In4BPAs4 (I4mm)

In4BPAs4 was derived from In4GaPAs4 (I4mm; itself made from InAs by substitution) by replacing Ga by B.

VASP relaxed the cell in PBE, with PBE PAW potentials (B, P, As, In_d), a 520 eV cutoff, Gaussian smearing of 0.1 eV. A copy was also relaxed with the machine-learned potential PET-OMAD-S.

Computing times, on virtual CPUs of a shared server
Method | k-points | One run
PBE (VASP) | 7×7×7 | 2 min on 4 CPUs
rSCAN (VASP) | 7×7×7 | 5.8 min on 4 CPUs
PET-OMAD-S | n/a | under 1 s on 1 CPU
One run is the wall time to compute the 10-atom cell from scratch, at fixed geometry with those k-points, plus any analysis of its bands, orbitals and charges, which differs between methods.

A machine-learned potential finds that this structure, once disturbed, distorts and gains at least 203 meV per atom. The density of states is a broadened average over interpolated bands, and can be 20% or more from the value at the Fermi level itself. In a related crystal, the density of states at E_F still moved on a denser k-mesh. The formation energy's elemental references include orthorhombic P.

The crystal is tetragonal (I4mm). Its primitive cell in POSCAR format:
In4BPAs4
1.0
-3.9687 0 0
0 -3.9687 0
-1.9843 1.9843 14.2659
P B As In
1 1 4 4
Direct
0.2299 0.7701 0.5402
0.2958 0.7042 0.4085
0.9929 0.0071 0.0141
0.3668 0.6332 0.2664
0.8004 0.1996 0.3993
0.6092 0.3908 0.7816
0.8962 0.1038 0.2076
0.7059 0.2941 0.5882
0.0981 0.9019 0.8038
0.5049 0.4951 0.9903

Formation energy (eV/atom): PBE gives 0.202, PET-OMAD-S gives 0.203
Volume per atom (Å³): PBE gives 22.47, PET-OMAD-S gives 21.05
Density of states at E_F (states/eV per atom): PBE gives 0.41

It has no band gap in PBE. The tight-binding model GFN1-xTB disagrees on the volume per atom, giving 18.38 Å³.

At 0 K, PET-OMAD-S finds it unstable, with imaginary vibration at the zone centre (down to 380i cm⁻¹). In PBE it is unstable against its elements.